Relaxed structures: Ti3In

One point defect at a time was put into Ti3In: Ti vacancy; Ti-on-In antisite. The perfect cell has 32 atoms. Its lattice was held, and the atoms relaxed.

Ti3In (Pm-3n), relaxed in r2SCAN:
{"group": "Pm-3n", "cell": {"a": 5.234}, "sites": [["In", "2a", 0, 0, 0], ["Ti", "6d", 0, 0.25, 0.5]]}

Ti3In (Pm-3n), relaxed in r2SCAN+SOC:
{"group": "Pm-3n", "cell": {"a": 5.231}, "sites": [["In", "2a", 0, 0, 0], ["Ti", "6d", 0, 0.25, 0.5]]}

A neutral Ti vacancy in Ti3In (Pm-3n), 32-atom cell, relaxed in r2SCAN:
{"group": "I-4m2", "cell": {"a": 10.467, "c": 10.467}, "sites": [["In", "8i", 0, 0.248, 0.3751], ["In", "8i", 0, 0.2484, 0.8765], ["Ti", "2b", 0, 0, 0.5], ["Ti", "2c", 0, 0.5, 0.25], ["Ti", "2d", 0, 0.5, 0.75], ["Ti", "4e", 0, 0, 0.2414], ["Ti", "4f", 0, 0.5, 0.502], ["Ti", "16j", 0.1254, 0.254, 0.1256], ["Ti", "16j", 0.1256, 0.2487, 0.6273]]}

A neutral Ti vacancy in Ti3In (Pm-3n), 32-atom cell, relaxed in PBEsol:
{"group": "I-4m2", "cell": {"a": 10.359, "c": 10.359}, "sites": [["In", "8i", 0, 0.2478, 0.8769], ["In", "8i", 0, 0.2483, 0.3755], ["Ti", "2b", 0, 0, 0.5], ["Ti", "2c", 0, 0.5, 0.25], ["Ti", "2d", 0, 0.5, 0.75], ["Ti", "4e", 0, 0, 0.2431], ["Ti", "4f", 0, 0.5, 0.5021], ["Ti", "16j", 0.1253, 0.2539, 0.1262], ["Ti", "16j", 0.1255, 0.2488, 0.6274]]}

A neutral Ti vacancy in Ti3In (Pm-3n), 32-atom cell, relaxed in r2SCAN+SOC:
{"group": "I-4m2", "cell": {"a": 10.463, "c": 10.463}, "sites": [["In", "8i", 0, 0.248, 0.3751], ["In", "8i", 0, 0.2484, 0.8764], ["Ti", "2b", 0, 0, 0.5], ["Ti", "2c", 0, 0.5, 0.25], ["Ti", "2d", 0, 0.5, 0.75], ["Ti", "4e", 0, 0, 0.2408], ["Ti", "4f", 0, 0.5, 0.5022], ["Ti", "16j", 0.1251, 0.2538, 0.1255], ["Ti", "16j", 0.1257, 0.2484, 0.6273]]}

A neutral Ti-on-In antisite in Ti3In (Pm-3n), 32-atom cell, relaxed in r2SCAN:
{"group": "Im-3", "cell": {"a": 10.467}, "sites": [["In", "6b", 0, 0, 0.5], ["In", "8c", 0.25, 0.25, 0.25], ["Ti", "2a", 0, 0, 0], ["Ti", "24g", 0, 0.1266, 0.2398], ["Ti", "24g", 0, 0.3781, 0.2519]]}

A neutral Ti-on-In antisite in Ti3In (Pm-3n), 32-atom cell, relaxed in PBEsol:
{"group": "Im-3", "cell": {"a": 10.359}, "sites": [["In", "6b", 0, 0, 0.5], ["In", "8c", 0.25, 0.25, 0.25], ["Ti", "2a", 0, 0, 0], ["Ti", "24g", 0, 0.1263, 0.2406], ["Ti", "24g", 0, 0.3777, 0.2519]]}

A neutral Ti-on-In antisite in Ti3In (Pm-3n), 32-atom cell, relaxed in r2SCAN+SOC:
{"group": "Im-3", "cell": {"a": 10.463}, "sites": [["In", "6b", 0, 0, 0.5], ["In", "8c", 0.25, 0.25, 0.25], ["Ti", "2a", 0, 0, 0], ["Ti", "24g", 0, 0.1269, 0.2399], ["Ti", "24g", 0, 0.3784, 0.2517]]}
